Relaxed structures: Na2CuP

In Na2CuP, every Na atom was replaced by Li, K, In or Hg. Each began in the structure of Na2CuP, and the atoms and the lattice relaxed within its symmetry.

In2CuP (Cmcm), held on the lattice of Na2CuP, relaxed in PBEsol (VASP):
{"group": "Cmcm", "cell": {"a": 8.633, "b": 6.879, "c": 5.189}, "sites": [["Cu", "4b", 0, 0.5, 0], ["In", "8g", 0.1819, 0.1466, 0.75], ["P", "4c", 0, 0.2275, 0.25]]}
